Computed properties of Co4CuAg3 (P-6m2)

Co4CuAg3 was modelled from CoAg (P-6m2; itself made from Ag by substitution) by replacing 25% of the Ag by Cu in an ordered pattern.

LDA: plane-wave DFT (GPAW), gave the structure
PET-OMat-S: machine-learned potential, relaxed for itself
WC: all-electron DFT with the Wu-Cohen GGA (FLEUR), at the LDA geometry

Computing times, on virtual CPUs of a shared server
Method | k-points | One run
LDA (GPAW) | 9×8×8 | 15 min on 8 CPUs
WC (FLEUR) | 9×8×8 | not given
PET-OMat-S | n/a | under 1 s on 1 CPU
One run is the wall time to compute the 8-atom cell from scratch, at fixed geometry with those k-points, plus any analysis of its bands, orbitals and charges, which differs between methods.

The density of states is a broadened average over interpolated bands, and can be 20% or more from the value at the Fermi level itself. The spins were started parallel, and another order may lie lower.

Formation energy (eV/atom): LDA gives 0.421, PET-OMat-S gives 0.393
Spin moment per atom (μB): LDA gives 0.81, WC gives 0.82
Volume per atom (Å³): LDA gives 12.61, PET-OMat-S gives 13.77
Bulk modulus (GPa): PET-OMat-S gives 129
Density of states within 0.4 eV of E_F (states/eV per atom): LDA gives 1.16, WC gives 1.06

It has no band gap in LDA, and the states at the Fermi level are mainly Co d.

At 0 K, PET-OMat-S finds a vibration that is very soft or unstable. In LDA it is unstable against its elements.

{"space_group": "P-6m2 (No. 187)", "abc_angstrom": [5.192, 5.192, 4.32], "angles": [90, 90, 120], "sites": [["Co", "3j", 0.0208, 0.5104, 0], ["Co", "1a", 0, 0, 0], ["Cu", "1d", 0.3333, 0.6667, 0.5], ["Ag", "3k", 0.3342, 0.1671, 0.5]]}